Trigonal NaPSeTe from first principles

This crystal was built from NaSbSeTe (R3m; itself made from PbTe by substitution) by replacing Sb by P.

The geometry is from PBEsol (VASP, 450 eV cutoff) under symmetry constraints. Single-point runs followed with the hybrid HSE06@PBE (GPAW). Values from the machine-learned potential PET-MAD-S 1.6 follow a separate relaxation.

Computing times, on virtual CPUs of a shared server
Method | k-points | One run
PBEsol (VASP) | 8×8×8 | not given
r2SCAN (GPAW) | 8×8×8 | 6.1 min on 2 CPUs
HSE06@PBE (GPAW) | 4×4×4 | 2.6 min on 2 CPUs
PET-MAD-S 1.6 | n/a | under 1 s on 1 CPU
One run is the wall time to compute the 4-atom cell from scratch, at fixed geometry with those k-points, plus any analysis of its bands, orbitals and charges, which differs between methods.

A machine-learned potential finds that this structure, once disturbed, distorts and gains at least 70 meV per atom. The HSE06@PBE k-mesh misses a band edge, which was reached by a step of 0.40 eV along the PBEsol bands. Spin-orbit coupling is left out of the properties listed below, though the crystal holds Te. The formation energy's elemental references include orthorhombic P.

The crystal is trigonal (R3m). Its primitive cell in JSON:
{"lattice_angstrom": [[-3.8972, 0.0, 0.0], [-1.9486, -3.375, 0.0], [1.9486, 1.125, 7.1956]], "species": ["Na", "Se", "P", "Te"], "fractional": [[0.7411, 0.7411, 0.2234], [0.9862, 0.9862, 0.9585], [0.2561, 0.2561, 0.7683], [0.5166, 0.5166, 0.5498]]}

Method | Band gap (eV) | Formation energy (eV/atom) | Volume per atom (Å³) | Mean static permittivity
PBEsol | 0.65 | −0.319 | 23.66 | 102.3
HSE06@PBE | 1.20 | n/a | n/a | n/a
PET-MAD-S 1.6 | n/a | −0.344 | 24.34 | n/a

In PBEsol the gap is indirect; the valence edge is mainly Se p and Te p.

At 0 K, PBEsol finds no imaginary vibration at the zone centre, though PET-MAD-S 1.6 finds it unstable, with imaginary vibration at the zone centre (down to 85i cm⁻¹).